Orthorhombic Li2Eu2Sn from first principles

The starting structure is that of Sr2Pd2Al (Fdd2), with Sr replaced by Eu, Al replaced by Sn, and Pd replaced by Li.

VASP relaxed the atoms and the lattice in PBE+U, with PBE PAW potentials (Li_sv, Sn_d, Eu), a 520 eV cutoff, Gaussian smearing of 0.1 eV, U = 6 eV on Eu f and 5×5×5 k-points along the computed cell's own vectors. The spins are collinear and spin–orbit coupling is left out, so no moment has an orbital part. An atom's moment is the part within a sphere round it, so the atoms' moments needn't add up to the cell's. In a test, a search of spin orders like the one below ended with antiparallel spins for three in four known antiferromagnets, and with parallel ones for seven in eight ferromagnets.

Computing times, on virtual CPUs of a shared Intel Xeon server
Method | k-points | Work | Runs | Total CPU time
PBE+U (VASP) | 5×5×5 | 1 cell of 10 atoms, relaxed | 7 | 28 h
A total includes any relaxation, mostly from another method's geometry, and further runs for band edges, spin states, other properties or references, whose cells and meshes can differ.

The PBE+U formation energy is against the pure elements, each relaxed by the same method, and has no fitted corrections. In a test on known compounds, such values lay typically 0.05 eV per atom from measured enthalpies, and over 0.18 in one case of ten. It doesn't show whether the crystal is stable against other compounds.

Net spin moment of the 10-atom cell: PBE+U gives 31.91 μB
Formation energy: PBE+U gives −0.334 eV/atom
Volume: PBE+U gives 28.69 Å³ per atom

In PBE+U the state given has parallel spins, and no gap or one of under 0.1 eV. Its spins started with sizes of 7 μB on Eu. The crystal was first relaxed from a start with parallel spins, and two other patterns of signs were then tried at that geometry. The first state is the one given. The nearest other had antiparallel spins that cancel, and lay 48 meV per atom of Eu above it. An order that wasn't tried may lie lower. The relaxation kept the symmetry of the atoms and their starting spins. Any distortions of under 0.02 Å were then averaged out.

The crystal is orthorhombic, Fdd2 (No. 43), with a = 10.466 Å, b = 17.004 Å, c = 6.447 Å. These and the sites are of the conventional cell, and the computed one has 10 atoms.

Element | Site | Position | Spin moment in PBE+U (μB)
Li | 16b | 0.0767, 0.1239, 0.2274 | 0.03
Sn | 8a | 0, 0, 0.9572 | −0.01
Eu | 16b | 0.0809, 0.1982, 0.7406 | 6.88